Monoclinic Ga7AlP3As5 from first principles

The starting structure is that of GaAs (F-43m), with 1/8 of the Ga replaced by Al and 3/8 of the As replaced by P in one ordered arrangement.

We optimised the atoms and lattice with plane-wave PBEsol in Quantum ESPRESSO, keeping the symmetry. We then ran the hybrid PBE0@PBE (GPAW) on the result. For comparison we relaxed it with the machine-learned potential PET-OMAD-S+D3(BJ).

Computing times, on virtual CPUs of a shared server
Method | k-points | One run
PBEsol (Quantum ESPRESSO) | 7×7×2 | not given
r2SCAN+D3(BJ) (GPAW) | 7×7×2 | 5.2 min on 4 CPUs
PBE0@PBE (GPAW) | 4×4×1 | 3 min on 2 CPUs
PET-OMAD-S+D3(BJ) | n/a | under 1 s on 1 CPU
One run is the wall time to compute the 16-atom cell from scratch, at fixed geometry with those k-points, plus any analysis of its bands, orbitals and charges, which differs between methods.

The formation energy's elemental references include orthorhombic P.

The crystal is monoclinic (Cm). Its primitive cell in POSCAR format:
Ga7AlP3As5
1.0
-5.6951 -3.7782 0.0001
-6.8344 0 0.0001
2.2831 0.6885 -13.4521
Al P Ga As
1 3 7 5
Direct
0.9963 0.9963 0.0009
0.8111 0.8111 0.4653
0.3124 0.3124 0.2188
0.8128 0.8128 0.9718
0.5022 0.5022 0.7498
0.9941 0.9941 0.4981
0.2528 0.2528 0.3738
0.4957 0.4957 0.2495
0.7541 0.7541 0.1273
0.2535 0.2535 0.8808
0.7512 0.7512 0.6199
0.3129 0.3129 0.7189
0.5634 0.5634 0.0945
0.0641 0.0641 0.8458
0.5614 0.5614 0.5914
0.062 0.062 0.3435

At 0 K, PET-OMAD-S+D3(BJ) finds no imaginary vibration in a supercell of 64 atoms.

Property | PBEsol | PBE0@PBE | PET-OMAD-S+D3(BJ)
Band gap (eV) | 0.90 | 2.45 | n/a
Formation energy (eV/atom) | −0.356 | n/a | −0.314
Volume per atom (Å³) | 21.71 | n/a | 21.09
Bulk modulus (GPa) | n/a | n/a | 75

In PBEsol the gap is direct; the valence edge is mainly As p; the conduction edge is mainly Ga s and P s.